Relaxed structures: Pd3Pt2NiGe3

In Pd3Pt2NiGe3, a fraction x of the Ge atoms was replaced by Si. Every composition used one cell of 9 atoms with 3 of these sites, and the atoms and the lattice relaxed.

Pd3Pt2NiSiGe2 (Pm), relaxed in PBEsol (VASP):
{"group": "Pm", "cell": {"a": 6.413, "b": 3.529, "c": 6.465, "beta": 119.46}, "sites": [["Ge", "1a", 0.3307, 0, 0.6803], ["Ge", "1b", 0.007, 0.5, 0.9968], ["Ni", "1a", 0.2625, 0, 0.0012], ["Pd", "1a", 0.0034, 0, 0.2689], ["Pd", "1b", 0.0021, 0.5, 0.6054], ["Pd", "1b", 0.4045, 0.5, 0.3713], ["Pt", "1a", 0.7287, 0, 0.7246], ["Pt", "1b", 0.6059, 0.5, 0.0302], ["Si", "1a", 0.655, 0, 0.3214]]}

Pd3Pt2NiSi2Ge (Pm), relaxed in PBEsol (VASP):
{"group": "Pm", "cell": {"a": 6.378, "b": 3.517, "c": 6.399, "beta": 119.83}, "sites": [["Ge", "1a", 0.3321, 0, 0.6809], ["Ni", "1a", 0.2526, 0, 0.9995], ["Pd", "1a", 0.0047, 0, 0.2622], ["Pd", "1b", 0.0039, 0.5, 0.6104], ["Pd", "1b", 0.3994, 0.5, 0.3669], ["Pt", "1a", 0.738, 0, 0.734], ["Pt", "1b", 0.6096, 0.5, 0.0285], ["Si", "1a", 0.6548, 0, 0.3215], ["Si", "1b", 0.005, 0.5, 0.9962]]}

Pd3Pt2NiSi3 (Pm), relaxed in r2SCAN (VASP):
{"group": "Pm", "cell": {"a": 6.3, "b": 3.563, "c": 6.343, "beta": 119.31}, "sites": [["Ni", "1a", 0.2517, 0, 0.9989], ["Pd", "1a", 0.0011, 0, 0.2672], ["Pd", "1b", 0.0406, 0.5, 0.6302], ["Pd", "1b", 0.3912, 0.5, 0.3709], ["Pt", "1a", 0.7334, 0, 0.7274], ["Pt", "1b", 0.6001, 0.5, 0.0133], ["Si", "1a", 0.3355, 0, 0.6819], ["Si", "1a", 0.6467, 0, 0.3155], ["Si", "1b", 0.9997, 0.5, 0.9947]]}
